Relaxed structures: MgTe

In MgTe, one Te atom in 21 (site 1 of 3) was replaced by As, Se or Bi. All runs used one cell of 42 atoms, in which the atoms and the lattice relaxed.

MgTe (R3m), relaxed in r2SCANh (VASP):
{"group": "R3m", "cell": {"a": 4.56, "c": 33.493}, "sites": [["Mg", "3a", 0, 0, 0.5555], ["Mg", "3a", 0, 0, 0.7779], ["Mg", "3a", 0, 0, 0], ["Te", "3a", 0, 0, 0.472], ["Te", "3a", 0, 0, 0.6944], ["Te", "3a", 0, 0, 0.9165]]}

As substituting for Te (site 1 of 3) in MgTe (R3m), 1 in 21, spin-polarized, relaxed in HSE06 (our DFT code):
{"group": "R3", "cell": {"a": 12.115, "c": 33.239}, "sites": [["As", "3a", 0, 0, 0.768], ["Mg", "3a", 0, 0, 0.413], ["Mg", "3a", 0, 0, 0.6357], ["Mg", "3a", 0, 0, 0.8556], ["Mg", "9b", 0.0452, 0.8087, 0.5233], ["Mg", "9b", 0.0482, 0.8101, 0.0793], ["Mg", "9b", 0.0504, 0.8103, 0.3031], ["Mg", "9b", 0.1431, 0.4281, 0.6346], ["Mg", "9b", 0.1456, 0.4306, 0.8571], ["Mg", "9b", 0.1489, 0.4373, 0.4162], ["Te", "3a", 0, 0, 0.329], ["Te", "3a", 0, 0, 0.5516], ["Te", "9b", 0.0478, 0.8093, 0.4397], ["Te", "9b", 0.0482, 0.8102, 0.995], ["Te", "9b", 0.049, 0.8102, 0.2189], ["Te", "9b", 0.1424, 0.4308, 0.3306], ["Te", "9b", 0.1437, 0.4294, 0.5495], ["Te", "9b", 0.1438, 0.4291, 0.7734]]}

As substituting for Te (site 1 of 3) in MgTe (R3m), 1 in 21, spin-polarized, relaxed in PBEsol (our DFT code) (doubtful):
{"group": "R3", "cell": {"a": 12.023, "c": 33.267}, "sites": [["As", "3a", 0, 0, 0.6304], ["Mg", "3a", 0, 0, 0.2698], ["Mg", "3a", 0, 0, 0.4921], ["Mg", "3a", 0, 0, 0.7081], ["Mg", "9b", 0.0489, 0.8099, 0.3806], ["Mg", "9b", 0.0494, 0.8097, 0.1593], ["Mg", "9b", 0.0494, 0.8098, 0.9371], ["Mg", "9b", 0.1428, 0.4276, 0.7144], ["Mg", "9b", 0.1437, 0.4288, 0.4921], ["Mg", "9b", 0.1557, 0.4464, 0.2717], ["Te", "3a", 0, 0, 0.1861], ["Te", "3a", 0, 0, 0.4083], ["Te", "9b", 0.0484, 0.8098, 0.8532], ["Te", "9b", 0.0486, 0.8097, 0.0755], ["Te", "9b", 0.052, 0.8111, 0.2969], ["Te", "9b", 0.1424, 0.4259, 0.6306], ["Te", "9b", 0.1425, 0.4299, 0.1871], ["Te", "9b", 0.1453, 0.4316, 0.4082]]}

As substituting for Te (site 1 of 3) in MgTe (R3m), 1 in 21, spin-polarized, relaxed in r2SCAN (our DFT code):
{"group": "R3", "cell": {"a": 12.115, "c": 33.254}, "sites": [["As", "3a", 0, 0, 0.3399], ["Mg", "3a", 0, 0, 0.2071], ["Mg", "3a", 0, 0, 0.4255], ["Mg", "3a", 0, 0, 0.9844], ["Mg", "9b", 0.0457, 0.8089, 0.0948], ["Mg", "9b", 0.0481, 0.81, 0.6508], ["Mg", "9b", 0.0503, 0.8103, 0.8745], ["Mg", "9b", 0.1435, 0.4284, 0.206], ["Mg", "9b", 0.1453, 0.4303, 0.4286], ["Mg", "9b", 0.1496, 0.4382, 0.9877], ["Te", "3a", 0, 0, 0.123], ["Te", "3a", 0, 0, 0.9005], ["Te", "9b", 0.048, 0.8094, 0.0111], ["Te", "9b", 0.0482, 0.8102, 0.5665], ["Te", "9b", 0.0491, 0.8102, 0.7903], ["Te", "9b", 0.1423, 0.4309, 0.902], ["Te", "9b", 0.1436, 0.4289, 0.3449], ["Te", "9b", 0.1442, 0.4301, 0.1209]]}

As substituting for Te (site 1 of 3) in MgTe (R3m), 1 in 21, spin-polarized, relaxed in r2SCANh (VASP):
{"group": "R3", "cell": {"a": 12.071, "c": 33.201}, "sites": [["As", "3a", 0, 0, 0.7681], ["Mg", "3a", 0, 0, 0.4128], ["Mg", "3a", 0, 0, 0.6356], ["Mg", "3a", 0, 0, 0.8548], ["Mg", "9b", 0.0455, 0.8089, 0.5233], ["Mg", "9b", 0.0482, 0.8101, 0.0793], ["Mg", "9b", 0.0504, 0.8102, 0.303], ["Mg", "9b", 0.1434, 0.4283, 0.6345], ["Mg", "9b", 0.1454, 0.4304, 0.8572], ["Mg", "9b", 0.1492, 0.4376, 0.4161], ["Te", "3a", 0, 0, 0.329], ["Te", "3a", 0, 0, 0.5517], ["Te", "9b", 0.0479, 0.8094, 0.4397], ["Te", "9b", 0.0482, 0.8102, 0.9951], ["Te", "9b", 0.0491, 0.8101, 0.2189], ["Te", "9b", 0.1423, 0.4308, 0.3306], ["Te", "9b", 0.1437, 0.4289, 0.7735], ["Te", "9b", 0.1439, 0.4297, 0.5495]]}

Se substituting for Te (site 1 of 3) in MgTe (R3m), 1 in 21, relaxed in HSE06 (our DFT code):
{"group": "R3", "cell": {"a": 12.058, "c": 33.39}, "sites": [["Mg", "3a", 0, 0, 0.2057], ["Mg", "3a", 0, 0, 0.4236], ["Mg", "3a", 0, 0, 0.9845], ["Mg", "9b", 0.0478, 0.809, 0.0948], ["Mg", "9b", 0.0497, 0.81, 0.874], ["Mg", "9b", 0.0513, 0.8118, 0.651], ["Mg", "9b", 0.1437, 0.4282, 0.4287], ["Mg", "9b", 0.1439, 0.4286, 0.2061], ["Mg", "9b", 0.1533, 0.4432, 0.9858], ["Se", "3a", 0, 0, 0.345], ["Te", "3a", 0, 0, 0.1221], ["Te", "3a", 0, 0, 0.9008], ["Te", "9b", 0.0487, 0.8103, 0.5673], ["Te", "9b", 0.049, 0.8102, 0.7901], ["Te", "9b", 0.0515, 0.8097, 0.0112], ["Te", "9b", 0.1432, 0.4313, 0.9016], ["Te", "9b", 0.1434, 0.4248, 0.345], ["Te", "9b", 0.1452, 0.4314, 0.122]]}

Se substituting for Te (site 1 of 3) in MgTe (R3m), 1 in 21, relaxed in PBEsol (our DFT code):
{"group": "R3", "cell": {"a": 12.016, "c": 33.243}, "sites": [["Mg", "3a", 0, 0, 0.0155], ["Mg", "3a", 0, 0, 0.5764], ["Mg", "3a", 0, 0, 0.7945], ["Mg", "9b", 0.0431, 0.223, 0.6809], ["Mg", "9b", 0.0487, 0.238, 0.4606], ["Mg", "9b", 0.0488, 0.2384, 0.2379], ["Mg", "9b", 0.1423, 0.7146, 0.5719], ["Mg", "9b", 0.1434, 0.7166, 0.7926], ["Mg", "9b", 0.1454, 0.7184, 0.0155], ["Se", "3a", 0, 0, 0.655], ["Te", "3a", 0, 0, 0.0992], ["Te", "3a", 0, 0, 0.8781], ["Te", "9b", 0.0449, 0.2352, 0.765], ["Te", "9b", 0.0472, 0.2351, 0.5447], ["Te", "9b", 0.0523, 0.2421, 0.3216], ["Te", "9b", 0.1433, 0.7186, 0.6556], ["Te", "9b", 0.1435, 0.7158, 0.8765], ["Te", "9b", 0.1437, 0.7155, 0.0994]]}

Se substituting for Te (site 1 of 3) in MgTe (R3m), 1 in 21, relaxed in r2SCAN (our DFT code):
{"group": "R3", "cell": {"a": 12.059, "c": 33.423}, "sites": [["Mg", "3a", 0, 0, 0.413], ["Mg", "3a", 0, 0, 0.6342], ["Mg", "3a", 0, 0, 0.8521], ["Mg", "9b", 0.0478, 0.809, 0.5234], ["Mg", "9b", 0.0497, 0.8101, 0.3025], ["Mg", "9b", 0.0514, 0.8119, 0.0796], ["Mg", "9b", 0.1437, 0.4282, 0.8573], ["Mg", "9b", 0.144, 0.4286, 0.6346], ["Mg", "9b", 0.1534, 0.4434, 0.4143], ["Se", "3a", 0, 0, 0.7736], ["Te", "3a", 0, 0, 0.3294], ["Te", "3a", 0, 0, 0.5508], ["Te", "9b", 0.0488, 0.8103, 0.9958], ["Te", "9b", 0.0491, 0.8102, 0.2187], ["Te", "9b", 0.0516, 0.8097, 0.4398], ["Te", "9b", 0.1432, 0.4313, 0.3302], ["Te", "9b", 0.1435, 0.4247, 0.7737], ["Te", "9b", 0.1453, 0.4314, 0.5506]]}

Se substituting for Te (site 1 of 3) in MgTe (R3m), 1 in 21, relaxed in r2SCANh (VASP):
{"group": "R3", "cell": {"a": 12.017, "c": 33.35}, "sites": [["Mg", "3a", 0, 0, 0.1479], ["Mg", "3a", 0, 0, 0.3658], ["Mg", "3a", 0, 0, 0.5871], ["Mg", "9b", 0.0433, 0.2231, 0.2523], ["Mg", "9b", 0.0487, 0.2381, 0.0322], ["Mg", "9b", 0.0488, 0.2383, 0.8093], ["Mg", "9b", 0.1423, 0.7144, 0.1433], ["Mg", "9b", 0.1434, 0.7165, 0.3641], ["Mg", "9b", 0.1453, 0.7182, 0.5872], ["Se", "3a", 0, 0, 0.2263], ["Te", "3a", 0, 0, 0.4492], ["Te", "3a", 0, 0, 0.6706], ["Te", "9b", 0.045, 0.2353, 0.3364], ["Te", "9b", 0.0472, 0.2353, 0.1161], ["Te", "9b", 0.0521, 0.2419, 0.893], ["Te", "9b", 0.143, 0.7182, 0.2269], ["Te", "9b", 0.1435, 0.7158, 0.4479], ["Te", "9b", 0.1437, 0.7155, 0.6708]]}

Bi substituting for Te (site 1 of 3) in MgTe (R3m), 1 in 21, spin-polarized, relaxed in HSE06 (our DFT code):
{"group": "R3", "cell": {"a": 12.169, "c": 33.383}, "sites": [["Bi", "3a", 0, 0, 0.339], ["Mg", "3a", 0, 0, 0.2081], ["Mg", "3a", 0, 0, 0.4325], ["Mg", "3a", 0, 0, 0.9839], ["Mg", "9b", 0.0431, 0.8068, 0.6504], ["Mg", "9b", 0.0451, 0.8093, 0.0953], ["Mg", "9b", 0.0482, 0.8097, 0.8736], ["Mg", "9b", 0.1358, 0.4189, 0.986], ["Mg", "9b", 0.1417, 0.4279, 0.2065], ["Mg", "9b", 0.1446, 0.4309, 0.4284], ["Te", "3a", 0, 0, 0.124], ["Te", "3a", 0, 0, 0.9001], ["Te", "9b", 0.0424, 0.8088, 0.0117], ["Te", "9b", 0.0467, 0.8093, 0.5664], ["Te", "9b", 0.0475, 0.8095, 0.7897], ["Te", "9b", 0.1414, 0.4268, 0.1219], ["Te", "9b", 0.142, 0.4277, 0.9011], ["Te", "9b", 0.1432, 0.4342, 0.3448]]}

Bi substituting for Te (site 1 of 3) in MgTe (R3m), 1 in 21, spin-polarized, relaxed in PBEsol (our DFT code):
{"group": "R3", "cell": {"a": 12.128, "c": 33.18}, "sites": [["Bi", "3a", 0, 0, 0.6251], ["Mg", "3a", 0, 0, 0.2696], ["Mg", "3a", 0, 0, 0.4944], ["Mg", "3a", 0, 0, 0.7154], ["Mg", "9b", 0.0424, 0.8064, 0.9361], ["Mg", "9b", 0.0455, 0.8097, 0.3813], ["Mg", "9b", 0.0485, 0.8098, 0.1595], ["Mg", "9b", 0.1357, 0.4188, 0.2719], ["Mg", "9b", 0.1422, 0.4286, 0.492], ["Mg", "9b", 0.1443, 0.4307, 0.7143], ["Te", "3a", 0, 0, 0.1857], ["Te", "3a", 0, 0, 0.41], ["Te", "9b", 0.0422, 0.8087, 0.2974], ["Te", "9b", 0.0467, 0.8092, 0.852], ["Te", "9b", 0.0475, 0.8093, 0.0755], ["Te", "9b", 0.1414, 0.4278, 0.1868], ["Te", "9b", 0.1419, 0.4275, 0.4074], ["Te", "9b", 0.143, 0.4346, 0.6306]]}

Bi substituting for Te (site 1 of 3) in MgTe (R3m), 1 in 21, spin-polarized, relaxed in r2SCAN (our DFT code):
{"group": "R3", "cell": {"a": 12.17, "c": 33.407}, "sites": [["Bi", "3a", 0, 0, 0.7678], ["Mg", "3a", 0, 0, 0.4125], ["Mg", "3a", 0, 0, 0.6365], ["Mg", "3a", 0, 0, 0.8603], ["Mg", "9b", 0.043, 0.8068, 0.079], ["Mg", "9b", 0.0453, 0.8093, 0.5239], ["Mg", "9b", 0.0482, 0.8097, 0.3022], ["Mg", "9b", 0.1359, 0.4191, 0.4146], ["Mg", "9b", 0.1419, 0.4281, 0.635], ["Mg", "9b", 0.1445, 0.4308, 0.857], ["Te", "3a", 0, 0, 0.3287], ["Te", "3a", 0, 0, 0.5525], ["Te", "9b", 0.0425, 0.8088, 0.4403], ["Te", "9b", 0.0468, 0.8094, 0.995], ["Te", "9b", 0.0475, 0.8094, 0.2184], ["Te", "9b", 0.1416, 0.4271, 0.5505], ["Te", "9b", 0.142, 0.4278, 0.3296], ["Te", "9b", 0.1431, 0.4342, 0.7735]]}

Bi substituting for Te (site 1 of 3) in MgTe (R3m), 1 in 21, spin-polarized, relaxed in r2SCANh (VASP):
{"group": "R3", "cell": {"a": 12.127, "c": 33.341}, "sites": [["Bi", "3a", 0, 0, 0.2323], ["Mg", "3a", 0, 0, 0.1396], ["Mg", "3a", 0, 0, 0.3633], ["Mg", "3a", 0, 0, 0.5876], ["Mg", "9b", 0.047, 0.2358, 0.8097], ["Mg", "9b", 0.0471, 0.2386, 0.0318], ["Mg", "9b", 0.0502, 0.2477, 0.2522], ["Mg", "9b", 0.1401, 0.7097, 0.5877], ["Mg", "9b", 0.1427, 0.7118, 0.1428], ["Mg", "9b", 0.143, 0.7149, 0.3645], ["Te", "3a", 0, 0, 0.4473], ["Te", "3a", 0, 0, 0.6713], ["Te", "9b", 0.0423, 0.2325, 0.8932], ["Te", "9b", 0.0475, 0.239, 0.337], ["Te", "9b", 0.0479, 0.2397, 0.1162], ["Te", "9b", 0.1421, 0.7091, 0.2263], ["Te", "9b", 0.1427, 0.7133, 0.6717], ["Te", "9b", 0.1428, 0.7141, 0.4482]]}
